Computed properties of Ga4Al2P5Sb (P3m1)

Ga4Al2P5Sb was derived from Ga4Al2As5Sb (P3m1; itself made from GaAs by substitution) by replacing As by P.

How was it computed?
r2SCAN: meta-GGA DFT (our DFT code), gave the structure
HSE06: hybrid DFT (our DFT code), relaxed for itself

Computing times, on virtual CPUs of a shared AMD EPYC server
Method | k-points | One run
r2SCAN (our DFT code) | 7×7×1 | 39 s on 1 CPU
r2SCAN (VASP) | 7×7×1 | not given
r2SCAN+rVV10 (VASP) | 7×7×1 | not given
HLE17 (VASP) | 7×7×1 | not given
B3PW91 (VASP) | 4×4×1 | not given
HSE06 (our DFT code) | 7×7×1 | 1.7 min on 2 CPUs
One run is the wall time to compute the 12-atom cell from scratch, at fixed geometry with those k-points, plus any analysis of its bands, orbitals and charges, which differs between methods. Semilocal runs correct the energies, forces and stresses of B3PW91 (VASP) for a coarse k-mesh, and a single run's time leaves them out.

Spin-orbit coupling is left out of the properties listed below, though the crystal holds Sb. The formation energy's elemental references include orthorhombic P.

What does the calculation predict?
Property | Method and value
Band gap (eV) | r2SCAN gives 0.08, HSE06 gives 0.42
Formation energy (eV/atom) | r2SCAN gives −0.454, HSE06 gives −0.455
Volume per atom (Å³) | r2SCAN gives 21.71, HSE06 gives 21.77
Bulk modulus (GPa) | HSE06 gives 80

The r2SCAN gap is so narrow that the bands may be crossed or inverted. The hybrid B3PW91 in the program VASP disagrees on the band gap, giving 0.92 eV. PBEsol in our DFT code disagrees on the formation energy, giving −0.331 eV/atom.

What is known of its stability?
At 0 K, r2SCAN finds no imaginary vibration at the zone centre.

Where are the atoms?
data_Ga4Al2P5Sb
_symmetry_space_group_name_H-M 'P3m1'
_symmetry_Int_Tables_number 156
_cell_length_a 3.926
_cell_length_b 3.926
_cell_length_c 19.517
_cell_angle_alpha 90
_cell_angle_beta 90
_cell_angle_gamma 120
loop_
_atom_site_label
_atom_site_fract_x
_atom_site_fract_y
_atom_site_fract_z
Al1 0.3333 0.6667 0.3193
Al2 0.6667 0.3333 0.5145
Ga1 0.6667 0.3333 0.1587
Ga2 0.3333 0.6667 0.6755
Ga3 0.3333 0.6667 0.9974
Ga4 0.6667 0.3333 0.8365
P1 0.3333 0.6667 0.1192
P2 0.6667 0.3333 0.2808
P3 0.6667 0.3333 0.6357
P4 0.3333 0.6667 0.7971
P5 0.6667 0.3333 0.9581
Sb1 0.3333 0.6667 0.4551